Orthorhombic ErPrFe2Ge4 from first principles

The starting structure is that of TmLaIr2Ge4 (Immm), with Tm replaced by Er, Ir replaced by Fe, and La replaced by Pr.

VASP relaxed the atoms and the lattice in PBE, with PBE PAW potentials (Fe_pv, Ge_d, Pr_3, Er_3), a 520 eV cutoff, Gaussian smearing of 0.1 eV and 6×6×6 k-points along the computed cell's own vectors. The spins are collinear and spin–orbit coupling is left out, so no moment has an orbital part. An atom's moment is the part within a sphere round it, so the atoms' moments needn't add up to the cell's. In a test, such moments on V to Ni lay typically 0.2 to 0.4 μB from measured ordered moments. In a test, a search of spin orders like the one below ended with antiparallel spins for three in four known antiferromagnets, and with parallel ones for seven in eight ferromagnets.

Computing times, on virtual CPUs of a shared server
Method | k-points | Work | Runs | Total CPU time
PBE (VASP) | 6×6×6 | 1 cell of 16 atoms, relaxed | 5 | 9.5 h
A total includes any relaxation, mostly from another method's geometry, and further runs for band edges, spin states, other properties or references, whose cells and meshes can differ.

The 4f electrons of Pr are frozen in the core, as in Pr³⁺, so no computed moment includes theirs. By Hund's rules the free ion has 3.2 μB, from spin and orbit together, and a crystal's field can lower that. The 4f electrons of Er are frozen in the core, as in Er³⁺, so no computed moment includes theirs. By Hund's rules the free ion has 9 μB, from spin and orbit together, and a crystal's field can lower that. The PBE formation energy is against the pure elements, each relaxed by the same method, and has no fitted corrections. In a test on known compounds, such values lay typically 0.05 eV per atom from measured enthalpies, and over 0.18 in one case of ten. It doesn't show whether the crystal is stable against other compounds.

Property | Method and value
Net spin moment of the 16-atom cell, without the 4f electrons of Pr and Er | PBE gives 2.64 μB
Formation energy | PBE gives −0.509 eV/atom
Volume | PBE gives 18.31 Å³ per atom

In PBE the state given has parallel spins, and no gap or one of under 0.1 eV. Its spins started with sizes of 3 μB on Fe. The crystal was first relaxed from a start with parallel spins, and two other patterns of signs were then tried at that geometry. The first state is the one given. The nearest other had antiparallel spins that cancel, and lay 5 meV per atom of Fe above it. So small a difference leaves the true order open. The relaxation kept the symmetry of the atoms and their starting spins. Any distortions of under 0.02 Å were then averaged out.

The crystal is orthorhombic, Immm (No. 71), with a = 4.197 Å, b = 8.800 Å, c = 15.859 Å. These and the sites are of the conventional cell, and the computed one has 16 atoms.

Element | Site | Position | Spin moment in PBE, without the 4f electrons of Pr and Er (μB)
Fe | 8l | 0, 0.2515, 0.3527 | 0.72
Ge | 8l | 0, 0.1636, 0.1988 | −0.03
Ge | 4j | 1/2, 0, 0.0864 | −0.01
Ge | 4i | 0, 0, 0.4174 | −0.01
Pr | 4g | 0, 0.2581, 0 | −0.02
Er | 4j | 0, 1/2, 0.2101 | −0.05